Relaxed structures: TaNb2N3

In TaNb2N3, every N atom was replaced by C or P. Each began in the structure of TaNb2N3, and the atoms and the lattice relaxed within its symmetry.

TaNb2N3 (Immm), unstable to distortion according to a learned potential, relaxed in PBE (VASP):
{"group": "Immm", "cell": {"a": 3.127, "b": 4.417, "c": 9.395}, "sites": [["N", "2a", 0, 0, 0], ["N", "4i", 0, 0, 0.3405], ["Nb", "4j", 0, 0.5, 0.3261], ["Ta", "2d", 0, 0.5, 0]]}

TaNb2P3 (Immm), unstable to distortion according to a learned potential, relaxed in PBE (VASP):
{"group": "Immm", "cell": {"a": 3.588, "b": 5.056, "c": 10.803}, "sites": [["Nb", "4j", 0, 0.5, 0.3221], ["P", "2a", 0, 0, 0], ["P", "4i", 0, 0, 0.3378], ["Ta", "2d", 0, 0.5, 0]]}

TaNb2C3 (Immm), held on the lattice of TaNb2N3, relaxed in PBE (VASP):
{"group": "Immm", "cell": {"a": 3.126, "b": 4.417, "c": 9.399}, "sites": [["C", "2a", 0, 0, 0], ["C", "4i", 0, 0, 0.3352], ["Nb", "4j", 0, 0.5, 0.3319], ["Ta", "2d", 0, 0.5, 0]]}
